Relaxed structures: SnGeO4

Films of SnGeO4 with (110) faces were cut to different thicknesses. Each has the bulk's composition, and bare surfaces. Indices refer to the conventional cell of the ordered crystal (I41md). On the tetragonal axes of the simpler crystal in which Ge and Sn aren't told apart, (110) is of the type {100}. The in-plane lattice was held at the bulk's, and all atoms relaxed.

The (110) surface of SnGeO4 (I41md), 4.6 Å film, relaxed in PBEsol (GPAW):
12
Lattice="5.5284 0 0 -2.1604 5.0888 0 0 0 17.0994" pbc="T T F"
O 1.455 0.719 6.393
O 3.242 3.511 6.431
Sn 1.824 2.437 7.349
Ge -1.958 4.989 7.452
O -0.062 1.744 8.061
O 1.758 4.41 8.185
O -1.007 4.41 8.915
O 2.702 1.744 9.038
Ge 0.807 4.989 9.647
Sn -0.94 2.437 9.75
O 4.219 0.719 10.706
O 0.478 3.511 10.668

The (110) surface of SnGeO4 (I41md), 6.9 Å film, relaxed in PBEsol (GPAW):
18
Lattice="5.5284 0 0 -2.1604 5.0888 0 0 0 19.4044" pbc="T T F"
O 1.332 0.792 6.38
O 3.155 3.588 6.432
Sn 1.72 2.518 7.328
Ge -2.062 5.058 7.465
O -0.106 1.787 8.099
O 1.695 4.437 8.258
O 2.732 1.73 8.887
O -0.994 4.418 8.866
Ge 2.776 0.018 9.702
Sn 4.435 2.524 9.702
O 4.369 0.647 10.518
O 0.611 3.355 10.539
O 1.738 0.75 11.147
O 3.37 3.145 11.305
Ge 1.617 2.623 11.94
Sn 5.491 0.023 12.076
O 0.386 1.762 12.973
O 1.893 4.08 13.024

The (110) surface of SnGeO4 (I41md), 9.2 Å film, relaxed in PBEsol (GPAW):
24
Lattice="5.5284 0 0 -2.1604 5.0888 0 0 0 21.7095" pbc="T T F"
O 1.38 0.761 6.366
O 3.207 3.557 6.425
Sn 1.779 2.478 7.326
Ge -2.011 5.029 7.455
O -0.054 1.757 8.092
O 1.763 4.389 8.27
O 2.796 1.673 8.866
O -0.945 4.404 8.864
Sn -1.04 2.503 9.693
Ge 0.673 5.057 9.698
O 4.36 0.662 10.549
O 0.61 3.352 10.585
O 1.69 0.808 11.124
O 3.28 3.206 11.161
Ge 1.753 2.512 12.012
Sn -2.12 5.048 12.016
O 0.135 1.859 12.845
O 1.716 4.217 12.843
O 2.843 1.844 13.44
O -1.134 4.301 13.617
Ge -0.93 2.485 14.255
Sn 0.699 5.023 14.384
O 4.287 1.013 15.284
O 0.3 3.305 15.343
